Relaxed structures: In3AlP2Sb2

In In3AlP2Sb2, every Sb atom was replaced by As or Bi. Each began in the structure of In3AlP2Sb2, and the atoms and the lattice relaxed within its symmetry.

In3AlP2Sb2 (Cm), relaxed in PBEsol (VASP):
{"group": "Cm", "cell": {"a": 15.962, "b": 4.299, "c": 14.876, "beta": 117.52}, "sites": [["Al", "2a", 0.4982, 0, 0.4326], ["Al", "2a", 0.4996, 0, 0.9045], ["In", "2a", 0.0065, 0, 0.6718], ["In", "2a", 0.2302, 0, 0.945], ["In", "2a", 0.2409, 0.5, 0.1826], ["In", "2a", 0.2627, 0.5, 0.7273], ["In", "2a", 0.2695, 0, 0.4694], ["In", "2a", 0.4957, 0.5, 0.1674], ["P", "2a", 0.1689, 0.5, 0.99], ["P", "2a", 0.1895, 0, 0.7599], ["P", "2a", 0.4478, 0.5, 0.8102], ["P", "2a", 0.45, 0, 0.5623], ["Sb", "2a", 0.1879, 0.5, 0.5171], ["Sb", "2a", 0.1891, 0, 0.2587], ["Sb", "2a", 0.4277, 0, 0.0359], ["Sb", "2a", 0.4357, 0.5, 0.3153]]}

In3AlP2As2 (Cm), relaxed in PBEsol (VASP):
{"group": "Cm", "cell": {"a": 15.396, "b": 4.146, "c": 14.362, "beta": 117.65}, "sites": [["Al", "2a", 0, 0.5, 0.0871], ["Al", "2a", 0.0007, 0.5, 0.5778], ["As", "2a", 0.0565, 0, 0.6863], ["As", "2a", 0.0668, 0.5, 0.9596], ["As", "2a", 0.312, 0.5, 0.7407], ["As", "2a", 0.3183, 0, 0.4881], ["In", "2a", 0.0021, 0, 0.8353], ["In", "2a", 0.2421, 0, 0.2829], ["In", "2a", 0.2464, 0.5, 0.5386], ["In", "2a", 0.2488, 0, 0.7974], ["In", "2a", 0.2594, 0.5, 0.0468], ["In", "2a", 0.4982, 0.5, 0.3334], ["P", "2a", 0.0534, 0, 0.1884], ["P", "2a", 0.0592, 0.5, 0.4502], ["P", "2a", 0.3116, 0.5, 0.2404], ["P", "2a", 0.3243, 0, 0.9971]]}

In3AlP2As2 (P1), held on the lattice of In3AlP2Sb2, relaxed in PBEsol (VASP):
16
Lattice="0.0001 -4.2978 0.0006 -7.9833 2.1491 -0.022 -1.0631 -2.1471 -13.2041" pbc="T T T"
P -6.251 -2.147 -13.178
As -2.403 -4.297 -12.662
In -2.231 -2.148 -11.033
In -6.458 -2.146 -10.542
As -7.84 0.002 -9.802
As -4.144 -2.148 -9.08
Al -3.997 -4.297 -7.633
In -8.189 0.002 -7.14
As -1.692 -4.297 -6.449
P -5.809 0.001 -5.958
In -5.645 -2.148 -4.414
In -1.924 -4.298 -3.749
P -3.316 -2.149 -3.175
P -7.543 -2.149 -2.511
Al -7.37 0 -1.159
In -3.811 -2.149 -0.636
